Relaxed structures: MnFe2Co2Ni7

In MnFe2Co2Ni7, every Mn atom was replaced by Ti, Cr or Cu. Each began in the structure of MnFe2Co2Ni7, and the atoms and the lattice relaxed within its symmetry.

MnFe2Co2Ni7 (P-4m2), spin-polarized, relaxed in vdW-DF-cx (VASP):
{"group": "P-4m2", "cell": {"a": 3.512, "c": 10.437}, "sites": [["Co", "2g", 0, 0.5, 0.3296], ["Fe", "2e", 0, 0, 0.1685], ["Mn", "1d", 0, 0, 0.5], ["Ni", "1c", 0.5, 0.5, 0.5], ["Ni", "2f", 0.5, 0.5, 0.1658], ["Ni", "2g", 0, 0.5, 0.6696], ["Ni", "2g", 0, 0.5, 0.9993]]}

TiFe2Co2Ni7 (P-4m2), spin-polarized, relaxed in vdW-DF-cx (VASP):
{"group": "P-4m2", "cell": {"a": 3.533, "c": 10.454}, "sites": [["Co", "2g", 0, 0.5, 0.3271], ["Fe", "2e", 0, 0, 0.1662], ["Ni", "1c", 0.5, 0.5, 0.5], ["Ni", "2f", 0.5, 0.5, 0.1655], ["Ni", "2g", 0, 0.5, 0.6716], ["Ni", "2g", 0, 0.5, 0.9995], ["Ti", "1d", 0, 0, 0.5]]}

CrFe2Co2Ni7 (P-4m2), spin-polarized, relaxed in vdW-DF-cx (VASP):
{"group": "P-4m2", "cell": {"a": 3.499, "c": 10.394}, "sites": [["Co", "2g", 0, 0.5, 0.3361], ["Cr", "1d", 0, 0, 0.5], ["Fe", "2e", 0, 0, 0.1685], ["Ni", "1c", 0.5, 0.5, 0.5], ["Ni", "2f", 0.5, 0.5, 0.1681], ["Ni", "2g", 0, 0.5, 0.6651], ["Ni", "2g", 0, 0.5, 0.9998]]}

CuFe2Co2Ni7 (P-4m2), spin-polarized, relaxed in vdW-DF-cx (VASP):
{"group": "P-4m2", "cell": {"a": 3.502, "c": 10.414}, "sites": [["Co", "2g", 0, 0.5, 0.3305], ["Cu", "1d", 0, 0, 0.5], ["Fe", "2e", 0, 0, 0.1699], ["Ni", "1c", 0.5, 0.5, 0.5], ["Ni", "2f", 0.5, 0.5, 0.1658], ["Ni", "2g", 0, 0.5, 0.6701], ["Ni", "2g", 0, 0.5, 0.9993]]}

TiFe2Co2Ni7 (P-4m2), held on the lattice of MnFe2Co2Ni7, spin-polarized, relaxed in PBEsol (GPAW):
{"group": "P-4m2", "cell": {"a": 3.512, "c": 10.43}, "sites": [["Co", "2g", 0, 0.5, 0.3274], ["Fe", "2e", 0, 0, 0.166], ["Ni", "1c", 0.5, 0.5, 0.5], ["Ni", "2f", 0.5, 0.5, 0.1654], ["Ni", "2g", 0, 0.5, 0.6715], ["Ni", "2g", 0, 0.5, 0.9995], ["Ti", "1d", 0, 0, 0.5]]}

TiFe2Co2Ni7 (P-4m2), held on the lattice of MnFe2Co2Ni7, spin-polarized, relaxed in vdW-DF-cx (VASP):
{"group": "P-4m2", "cell": {"a": 3.512, "c": 10.437}, "sites": [["Co", "2g", 0, 0.5, 0.3272], ["Fe", "2e", 0, 0, 0.1662], ["Ni", "1c", 0.5, 0.5, 0.5], ["Ni", "2f", 0.5, 0.5, 0.1654], ["Ni", "2g", 0, 0.5, 0.6716], ["Ni", "2g", 0, 0.5, 0.9996], ["Ti", "1d", 0, 0, 0.5]]}
